Computed properties of TaRhIr2 (P4/mmm)

This crystal was modelled from TaRhCo2 (P4/mmm; itself made from TaCo3 by substitution) by replacing Co by Ir.

Method
The geometry is from PBEsol (VASP, 500 eV cutoff) under symmetry constraints. Values from the machine-learned potential SevenNet-0 follow a separate relaxation.

Computing times, on virtual CPUs of a shared server
Method | k-points | One run
PBEsol (VASP) | 10×10×10 | 72 s on 1 CPU
r2SCAN (VASP) | 10×10×10 | 5.3 min on 1 CPU
SevenNet-0 | n/a | under 1 s on 1 CPU
One run is the wall time to compute the 4-atom cell from scratch, at fixed geometry with those k-points, plus any analysis of its bands, orbitals and charges, which differs between methods.

The plasma energy is the unscreened one, from the bands' slopes on the Fermi surface, which was sampled on a fine grid of its own, and not on the k-mesh. It is not the plasmon's energy, which is shifted by transitions between bands. Among metals that have been measured, Drude fits to optical data mostly come within 10% of such values for simple and noble metals. They are up to about 40% lower for transition metals and their compounds, and lower still for strongly correlated ones. The mean over directions is a root mean square. Spin-orbit coupling can matter with Ir and Ta: in tests on metals with 5d elements, it lowered the plasma energy by 5% typically and 17% at most. The product ρλ of resistivity and mean free path follows from the Fermi surface alone, which was sampled on a fine grid of its own, and not on the k-mesh. It assumes one mean free path λ for all electrons, and gives neither ρ nor λ by itself. The smaller it is, the less resistivity a thin film's or wire's surfaces add. As a guide to real films it is rough: among metals that have been measured, fits to resistivity against thickness match it for some, and are larger for most, at times tenfold. The mean over directions is a harmonic one. Spin-orbit coupling can matter with Ir and Ta: in tests on W and Pt, it raised ρλ by 10 to 25%.

Structure
data_TaRhIr2
_symmetry_space_group_name_H-M 'P4/mmm'
_symmetry_Int_Tables_number 123
_cell_length_a 3.879
_cell_length_b 3.879
_cell_length_c 3.86
_cell_angle_alpha 90
_cell_angle_beta 90
_cell_angle_gamma 90
loop_
_atom_site_label
_atom_site_fract_x
_atom_site_fract_y
_atom_site_fract_z
Ir1 0 0.5 0.5
Rh1 0.5 0.5 0
Ta1 0 0 0

Stability
At 0 K, PBEsol finds no imaginary vibration at the zone centre.

Properties
Formation energy (eV/atom): PBEsol gives −0.676, SevenNet-0 gives −0.683
Volume per atom (Å³): PBEsol gives 14.52, SevenNet-0 gives 15.05
Drude plasma energy (mean over directions), in eV: PBEsol gives 5.44
Resistivity times mean free path, ρλ (mean over directions), in 10⁻¹⁶ Ω m²: PBEsol gives 11.70

It has no band gap in PBEsol, and the states at the Fermi level are mainly Ir d and Rh d.